Relaxed structures: NaSn2

One point defect at a time was put into NaSn2: Sn vacancy (site 5 of 5); Na interstitial. The perfect cell has 24 atoms. Its lattice was held, and the atoms relaxed.

A neutral Sn vacancy (site 5 of 5) in NaSn2 (C2/m), 24-atom cell, relaxed in PBEsol:
23
Lattice="0 -6.8796 0 -6.7012 3.4398 -0.0035 3.3405 0 -15.0587" pbc="T T T"
Na -3.33 1.668 -14.88
Na -0.013 -3.563 -13.65
Sn -1.397 -0.257 -13.356
Sn 1.467 0.11 -13.29
Sn 1.856 -1.955 -11.23
Sn -1.902 -2.113 -11.15
Sn -1.743 1.561 -11.082
Sn 1.678 -5.003 -10.972
Sn -0.067 -0.516 -9.389
Na -3.571 -3.528 -8.805
Na -3.22 -0.087 -8.532
Na -0.224 -3.23 -6.689
Na 0.219 0.104 -6.317
Sn -3.367 -1.977 -5.976
Sn -3.297 1.929 -5.99
Sn -1.45 -1.466 -3.858
Sn -5.238 1.436 -3.881
Sn -1.439 -5.37 -3.817
Sn -5.24 -1.498 -3.815
Sn -4.764 -3.524 -1.775
Sn -1.925 -3.387 -1.75
Na -3.329 -0.023 -1.293
Na -0.005 -5.205 -0.145

A neutral Na interstitial in NaSn2 (C2/m), 24-atom cell, relaxed in PBEsol:
25
Lattice="0 -6.8796 0 -6.7012 3.4398 -0.0035 3.3405 0 -15.0587" pbc="T T T"
Na 3.145 -5.265 -14.664
Na 3.145 -1.614 -14.664
Na -0.14 -3.44 -13.745
Sn -1.599 0 -13.306
Sn 1.163 0 -13.222
Sn -2.095 -1.971 -11.256
Sn -2.095 1.971 -11.256
Sn 1.693 -4.892 -11.213
Sn 1.693 -1.988 -11.213
Sn -0.227 -5.377 -9.101
Sn -0.227 -1.503 -9.101
Na -3.77 -3.44 -8.849
Na -3.321 0 -8.635
Na -0.011 -3.44 -6.563
Na 0.256 0 -6.345
Sn -3.128 -1.946 -6.109
Sn -3.128 1.946 -6.109
Sn -5.044 -1.514 -4.014
Sn -5.044 1.514 -4.014
Sn -1.296 -5.364 -3.905
Sn -1.296 -1.515 -3.905
Sn -4.832 -3.44 -1.798
Sn -1.953 -3.44 -1.777
Na -5.574 0 -1.454
Na -2.572 0 -1.392
